Crystal record: Cs3NbO4 (I-42m)

Cs3NbO4 was modelled from Rb3NbO4 (I-42m) by replacing Rb by Cs.

How was it computed?
VASP relaxed the cell in HSE06, with PBE PAW potentials (O, Nb_sv, Cs_sv), a 520 eV cutoff, Gaussian smearing of 0.02 eV, 25% exact exchange screened at 0.2 1/Å, and energies, forces and stresses corrected to twice the k-points along each axis by r2SCAN's change. A copy was also relaxed with r2SCAN (VASP).

Computing times, on virtual CPUs of a shared Intel Xeon server
Method | k-points | One run
HSE06 (VASP) | 2×2×2 | 5 min on 2 CPUs
r2SCAN (VASP) | 6×6×6 | 4.3 min on 2 CPUs
mBJ (VASP) | 6×6×6 | 33 min on 1 CPU
DD-r2SCANH (VASP) | 3×3×3 | 7.1 min on 8 CPUs
One run is the wall time to compute the 8-atom cell from scratch, at fixed geometry with those k-points, plus any analysis of its bands, orbitals and charges, which differs between methods. One run of DD-r2SCANH (VASP) leaves out the run for its permittivity. Semilocal runs correct the energies, forces and stresses of HSE06 (VASP) for a coarse k-mesh, and a single run's time leaves them out.

A machine-learned potential finds that this structure, once disturbed, distorts and gains at least 18 meV per atom. The HSE06 k-mesh is coarse, which can put its gap about 0.1 eV off.

Where are the atoms?
data_Cs3NbO4
_symmetry_space_group_name_H-M 'I-42m'
_symmetry_Int_Tables_number 121
_cell_length_a 6.198
_cell_length_b 6.198
_cell_length_c 11.564
_cell_angle_alpha 90
_cell_angle_beta 90
_cell_angle_gamma 90
loop_
_atom_site_label
_atom_site_fract_x
_atom_site_fract_y
_atom_site_fract_z
O1 0.3274 0.3274 0.092
Cs1 0 0 0
Cs2 0 0.5 0.25
Nb1 0 0 0.5

What is known of its stability?
At 0 K, PBEsol in the program VASP finds no imaginary vibration at the zone centre, though the machine-learned potential SevenNet-l3i5 finds it unstable, with imaginary vibration in a supercell of 64 atoms (down to 30i cm⁻¹).

What does the calculation predict?
Band gap (eV): HSE06 gives 4.56, r2SCAN gives 3.68
Formation energy (eV/atom): HSE06 gives −2.231, r2SCAN gives −2.366
Volume per atom (Å³): HSE06 gives 27.77, r2SCAN gives 27.65
Bulk modulus (GPa): HSE06 gives 27, r2SCAN gives 29

In HSE06 the gap is indirect; the valence edge is mainly O p; the conduction edge is mainly Cs s and O s. The hybrid DD-r2SCANH in the program VASP disagrees on the band gap, giving 6.31 eV. mBJ in the program VASP disagrees on the band gap, giving 5.83 eV.